Zr3SiC4 (P63mc)

Zr3SiC4 was built from SiC (P63mc) by replacing 75% of the Si by Zr in an ordered pattern.

Method
Structure relaxed by PBE in the program Quantum ESPRESSO. Relaxed separately: the machine-learned potential PET-OMat-S.

Computing times, on virtual CPUs of a shared server
Method | k-points | One run
PBE (Quantum ESPRESSO) | 6×6×6 | 3 min on 6 CPUs
PET-OMat-S | n/a | 1 s on 1 CPU
One run is the wall time to compute the 16-atom cell from scratch, at fixed geometry with those k-points, plus any analysis of its bands, orbitals and charges, which differs between methods.

The cell's proportions changed by 26% as it relaxed. The formation energy's elemental references include diamond-cubic C.

Structure
{"space_group": "P63mc (No. 186)", "abc_angstrom": [7.394, 7.394, 4.82], "angles": [90, 90, 120], "sites": [["C", "6c", 0.3616, 0.1808, 0.4266], ["C", "2b", 0.3333, 0.6667, 0.3733], ["Zr", "6c", 0.1718, 0.3436, 0.455], ["Si", "2b", 0.6667, 0.3333, 0.4818]]}

Zr has 5 C at 2.11 to 2.55 Å; Si has 4 C at 1.89 to 1.97 Å.

Properties
Property | Method and value
Formation energy (eV/atom) | PBE gives −0.312, PET-OMat-S gives −0.315
Volume per atom (Å³) | PBE gives 14.26, PET-OMat-S gives 14.28
Bulk modulus (GPa) | PET-OMat-S gives 162

Stability
At 0 K, PET-OMat-S finds no imaginary vibration in a supercell of 32 atoms.